Relaxed structures: Ba2PtCu

In Ba2PtCu, every Pt atom was replaced by Ni, Pd or Ir. Each began in the structure of Ba2PtCu, and the atoms and the lattice relaxed within its symmetry.

Ba2PtCu (Amm2), relaxed in AM05 (VASP):
{"group": "Amm2", "cell": {"a": 4.546, "b": 4.457, "c": 11.656}, "sites": [["Ba", "2a", 0, 0, 0.9993], ["Ba", "2b", 0.5, 0, 0.2779], ["Cu", "2b", 0.5, 0, 0.5872], ["Pt", "2a", 0, 0, 0.6971]]}

Ba2PtCu (Amm2), relaxed in r2SCAN (our DFT code):
{"group": "Amm2", "cell": {"a": 4.582, "b": 4.539, "c": 11.828}, "sites": [["Ba", "2a", 0, 0, 0.9996], ["Ba", "2b", 0.5, 0, 0.2777], ["Cu", "2b", 0.5, 0, 0.5873], ["Pt", "2a", 0, 0, 0.6969]]}

Ba2PtCu (Amm2), relaxed in LDA (SIESTA):
{"group": "Amm2", "cell": {"a": 4.421, "b": 4.391, "c": 11.403}, "sites": [["Ba", "2a", 0, 0, 0.9959], ["Ba", "2b", 0.5, 0, 0.2814], ["Cu", "2b", 0.5, 0, 0.585], ["Pt", "2a", 0, 0, 0.6993]]}

Ba2NiCu (Amm2), relaxed in AM05 (VASP):
{"group": "Amm2", "cell": {"a": 4.395, "b": 4.365, "c": 12.65}, "sites": [["Ba", "2a", 0, 0, 0.011], ["Ba", "2b", 0.5, 0, 0.2755], ["Cu", "2b", 0.5, 0, 0.5977], ["Ni", "2a", 0, 0, 0.6774]]}

Ba2NiCu (Amm2), relaxed in LDA (SIESTA):
{"group": "Amm2", "cell": {"a": 4.295, "b": 4.328, "c": 11.187}, "sites": [["Ba", "2a", 0, 0, 0.0021], ["Ba", "2b", 0.5, 0, 0.7144], ["Cu", "2b", 0.5, 0, 0.4073], ["Ni", "2a", 0, 0, 0.3146]]}

Ba2PdCu (Amm2), relaxed in AM05 (VASP):
{"group": "Amm2", "cell": {"a": 4.578, "b": 4.449, "c": 11.886}, "sites": [["Ba", "2a", 0, 0, 0.0027], ["Ba", "2b", 0.5, 0, 0.2782], ["Cu", "2b", 0.5, 0, 0.5849], ["Pd", "2a", 0, 0, 0.6958]]}

Ba2PdCu (Amm2), relaxed in r2SCAN (our DFT code):
{"group": "Amm2", "cell": {"a": 4.631, "b": 4.523, "c": 12.062}, "sites": [["Ba", "2a", 0, 0, 0.0037], ["Ba", "2b", 0.5, 0, 0.278], ["Cu", "2b", 0.5, 0, 0.5849], ["Pd", "2a", 0, 0, 0.695]]}

Ba2PdCu (Amm2), relaxed in LDA (SIESTA):
{"group": "Amm2", "cell": {"a": 4.423, "b": 4.371, "c": 11.592}, "sites": [["Ba", "2a", 0, 0, 0.999], ["Ba", "2b", 0.5, 0, 0.2815], ["Cu", "2b", 0.5, 0, 0.5826], ["Pd", "2a", 0, 0, 0.6985]]}

Ba2IrCu (Amm2), relaxed in AM05 (VASP):
{"group": "Amm2", "cell": {"a": 4.568, "b": 4.563, "c": 10.963}, "sites": [["Ba", "2a", 0, 0, 0.9984], ["Ba", "2b", 0.5, 0, 0.2843], ["Cu", "2b", 0.5, 0, 0.5966], ["Ir", "2a", 0, 0, 0.6823]]}

Ba2IrCu (Amm2), relaxed in r2SCAN (our DFT code):
{"group": "Amm2", "cell": {"a": 4.637, "b": 4.704, "c": 10.904}, "sites": [["Ba", "2a", 0, 0, 0.0023], ["Ba", "2b", 0.5, 0, 0.7141], ["Cu", "2b", 0.5, 0, 0.3996], ["Ir", "2a", 0, 0, 0.3224]]}

Ba2IrCu (Amm2), relaxed in LDA (SIESTA):
{"group": "Amm2", "cell": {"a": 4.399, "b": 4.414, "c": 10.965}, "sites": [["Ba", "2a", 0, 0, 0.0047], ["Ba", "2b", 0.5, 0, 0.7152], ["Cu", "2b", 0.5, 0, 0.4095], ["Ir", "2a", 0, 0, 0.309]]}

Ba2NiCu (Amm2), held on the lattice of Ba2PtCu, relaxed in PBEsol (our DFT code):
{"group": "Amm2", "cell": {"a": 4.521, "b": 4.448, "c": 11.554}, "sites": [["Ba", "2a", 0, 0, 0.0048], ["Ba", "2b", 0.5, 0, 0.2821], ["Cu", "2b", 0.5, 0, 0.5961], ["Ni", "2a", 0, 0, 0.6787]]}

Ba2NiCu (Amm2), held on the lattice of Ba2PtCu, relaxed in AM05 (VASP):
{"group": "Amm2", "cell": {"a": 4.546, "b": 4.457, "c": 11.656}, "sites": [["Ba", "2a", 0, 0, 0.0056], ["Ba", "2b", 0.5, 0, 0.2815], ["Cu", "2b", 0.5, 0, 0.5963], ["Ni", "2a", 0, 0, 0.6781]]}

Ba2NiCu (Amm2), held on the lattice of Ba2PtCu, relaxed in r2SCAN (our DFT code):
{"group": "Amm2", "cell": {"a": 4.582, "b": 4.539, "c": 11.825}, "sites": [["Ba", "2a", 0, 0, 0.0066], ["Ba", "2b", 0.5, 0, 0.2815], ["Cu", "2b", 0.5, 0, 0.5983], ["Ni", "2a", 0, 0, 0.6753]]}

Ba2NiCu (Amm2), held on the lattice of Ba2PtCu, relaxed in LDA (SIESTA):
{"group": "Amm2", "cell": {"a": 4.421, "b": 4.392, "c": 11.402}, "sites": [["Ba", "2a", 0, 0, 0.003], ["Ba", "2b", 0.5, 0, 0.284], ["Cu", "2b", 0.5, 0, 0.5964], ["Ni", "2a", 0, 0, 0.6782]]}
